GdRhAl (Pnma)

The starting structure is Materials Project mp-1212705.

Method
VASP relaxed the atoms and the lattice in PBE+U, with PBE PAW potentials (Al, Rh_pv, Gd), a 520 eV cutoff, Gaussian smearing of 0.1 eV, U = 6 eV on Gd f and 4×6×4 k-points along the computed cell's own vectors. The spins are collinear and spin–orbit coupling is left out, so no moment has an orbital part. An atom's moment is the part within a sphere round it, so the atoms' moments needn't add up to the cell's. In a test, a search of spin orders like the one below ended with antiparallel spins for three in four known antiferromagnets, and with parallel ones for seven in eight ferromagnets.

Computing times, on virtual CPUs of a shared Intel Xeon server
Method | k-points | Work | Runs | Total CPU time
PBE+U (VASP) | 4×6×4 | 1 cell of 12 atoms, relaxed | 7 | 17 h
A total includes any relaxation, mostly from another method's geometry, and further runs for band edges, spin states, other properties or references, whose cells and meshes can differ.

The PBE+U formation energy is against the pure elements, each relaxed by the same method, and has no fitted corrections. In a test on known compounds, such values lay typically 0.05 eV per atom from measured enthalpies, and over 0.18 in one case of ten. It doesn't show whether the crystal is stable against other compounds.

Structure
The crystal is orthorhombic, Pnma (No. 62), with a = 6.953 Å, b = 4.245 Å, c = 8.022 Å. These and the sites are of the conventional cell, and the computed one has 12 atoms.

Element | Site | Position | Spin moment in PBE+U (μB)
Al | 4c | 0.1369, 1/4, 0.0613 | 0.00
Rh | 4c | 0.2691, 1/4, 0.3817 | −0.05
Gd | 4c | 0.0358, 1/4, 0.6809 | 6.93

Results
Property | Method and value
Net spin moment of the 12-atom cell | PBE+U gives 28.93 μB
Formation energy | PBE+U gives −0.848 eV/atom
Volume | PBE+U gives 19.73 Å³ per atom

In PBE+U the state given has parallel spins, and no gap or one of under 0.1 eV. Its spins started with sizes of 7 μB on Gd. The crystal was first relaxed from a start with parallel spins, and two other patterns of signs were then tried at that geometry. The first state is the one given. The nearest other had antiparallel spins that cancel, and lay within 1 meV per atom of Gd of it, above or below. So small a difference leaves the true order open. The relaxation kept the symmetry of the atoms and their starting spins. Any distortions of under 0.02 Å were then averaged out.